Relaxed structures: ScZr3In3

The outermost plane of In on both faces of a (0001) film of ScZr3In3 was replaced by Al, Ga or Cd. The film has 35 atoms in its cell. They relaxed, at the in-plane lattice that an earlier step gave it.

A (0001) film of ScZr3In3, about 12 Å thick (on the ordered crystal's own axes), relaxed in PBEsol:
35
Lattice="8.52 0 0 -4.26 7.3785 0 0 0 22.7943" pbc="T T F"
In -1.326 3.451 6.403
In 1.934 4.505 6.403
In -0.609 6.801 6.403
Zr 6.689 0.161 6.533
Zr 1.055 1.505 6.533
Zr 5.036 5.712 6.533
Sc 4.26 2.46 6.656
Zr -0.839 1.668 8.901
Sc 0 4.919 8.948
Zr 3.235 5.817 8.901
Zr -2.396 7.271 8.901
In 4.93 0.553 8.957
In 2.274 2.832 8.957
In 5.576 3.993 8.957
Zr 6.663 0.082 11.397
Zr 0.999 1.567 11.397
Sc 4.26 2.46 11.397
In -1.279 3.406 11.397
In 1.95 4.568 11.397
Zr 5.117 5.73 11.397
In -0.671 6.783 11.397
In 4.93 0.553 13.838
In 2.274 2.832 13.838
In 5.576 3.993 13.838
Sc 0 4.919 13.846
Zr -0.839 1.668 13.893
Zr 3.235 5.817 13.893
Zr -2.396 7.271 13.893
Sc 4.26 2.46 16.138
Zr 6.689 0.161 16.262
Zr 1.055 1.505 16.262
Zr 5.036 5.712 16.262
In -1.326 3.451 16.391
In 1.934 4.505 16.391
In -0.609 6.801 16.391

A (0001) film of ScZr3In3, about 12 Å thick (on the ordered crystal's own axes), with Al for the outermost In, relaxed in PBEsol:
35
Lattice="8.52 0 0 -4.26 7.3785 0 0 0 22.9697" pbc="T T F"
Zr 6.644 0.107 6.633
Zr 1.031 1.572 6.633
Zr 5.106 5.7 6.633
Sc 4.26 2.46 6.745
Al -1.375 3.406 6.703
Al 1.998 4.485 6.703
Al -0.623 6.866 6.703
Sc 0 4.919 8.945
Zr -0.845 1.666 8.978
Zr 3.24 5.814 8.978
Zr -2.395 7.278 8.978
In 4.919 0.55 9.059
In 2.277 2.843 9.059
In 5.584 3.985 9.059
Zr 6.666 0.095 11.485
Zr 1.009 1.558 11.485
Sc 4.26 2.46 11.485
In -1.255 3.424 11.485
In 1.922 4.579 11.485
Zr 5.104 5.726 11.485
In -0.667 6.753 11.485
In 4.919 0.55 13.911
In 2.277 2.843 13.911
In 5.584 3.985 13.911
Zr -0.845 1.666 13.991
Sc 0 4.919 14.025
Zr 3.24 5.814 13.991
Zr -2.395 7.278 13.991
Sc 4.26 2.46 16.225
Zr 6.644 0.107 16.337
Zr 1.031 1.572 16.337
Al -1.375 3.406 16.266
Al 1.998 4.485 16.266
Zr 5.106 5.7 16.337
Al -0.623 6.866 16.266

A (0001) film of ScZr3In3, about 12 Å thick (on the ordered crystal's own axes), with Ga for the outermost In, relaxed in PBEsol:
35
Lattice="8.52 0 0 -4.26 7.3785 0 0 0 22.9697" pbc="T T F"
Zr 6.576 0.015 6.655
Zr 0.985 1.676 6.655
Ga -1.514 3.235 6.72
Ga 2.216 4.45 6.72
Zr 5.219 5.688 6.655
Ga -0.702 7.072 6.72
Sc 4.26 2.46 6.794
Sc 0 4.919 8.692
Zr -0.848 1.657 8.977
Zr 3.249 5.816 8.977
Zr -2.401 7.285 8.977
In 4.913 0.553 9.096
In 2.282 2.847 9.096
In 5.584 3.978 9.096
Zr 6.688 0.117 11.485
Zr 1.017 1.528 11.485
Sc 4.26 2.46 11.485
In -1.213 3.461 11.485
In 1.87 4.598 11.485
Zr 5.075 5.734 11.485
In -0.657 6.699 11.485
In 4.913 0.553 13.874
In 2.282 2.847 13.874
In 5.584 3.978 13.874
Zr -0.848 1.657 13.993
Zr 3.249 5.816 13.993
Zr -2.401 7.285 13.993
Sc 0 4.919 14.278
Sc 4.26 2.46 16.176
Ga -1.514 3.235 16.249
Ga 2.216 4.45 16.249
Ga -0.702 7.072 16.249
Zr 6.576 0.015 16.315
Zr 0.985 1.676 16.315
Zr 5.219 5.688 16.315

A (0001) film of ScZr3In3, about 12 Å thick (on the ordered crystal's own axes), with Cd for the outermost In, relaxed in PBEsol:
35
Lattice="8.52 0 0 -4.26 7.3785 0 0 0 22.9697" pbc="T T F"
Zr 6.708 0.175 6.599
Zr 1.058 1.481 6.599
Cd -1.283 3.474 6.556
Cd 1.893 4.531 6.556
Zr 5.014 5.722 6.599
Cd -0.61 6.753 6.556
Sc 4.26 2.46 6.76
In 4.937 0.552 9.033
Zr -0.825 1.664 8.98
In 2.269 2.827 9.033
In 5.574 3.999 9.033
Sc 0 4.919 9.046
Zr 3.231 5.832 8.98
Zr -2.406 7.261 8.98
Zr 6.663 0.092 11.485
Zr 1.009 1.562 11.485
Sc 4.26 2.46 11.485
In -1.291 3.396 11.485
In 1.964 4.562 11.485
Zr 5.108 5.724 11.485
In -0.673 6.799 11.485
In 4.937 0.552 13.937
In 2.269 2.827 13.937
In 5.574 3.999 13.937
Sc 0 4.919 13.924
Zr -0.825 1.664 13.989
Zr 3.231 5.832 13.989
Zr -2.406 7.261 13.989
Sc 4.26 2.46 16.21
Zr 6.708 0.175 16.371
Zr 1.058 1.481 16.371
Cd -1.283 3.474 16.414
Cd 1.893 4.531 16.414
Zr 5.014 5.722 16.371
Cd -0.61 6.753 16.414
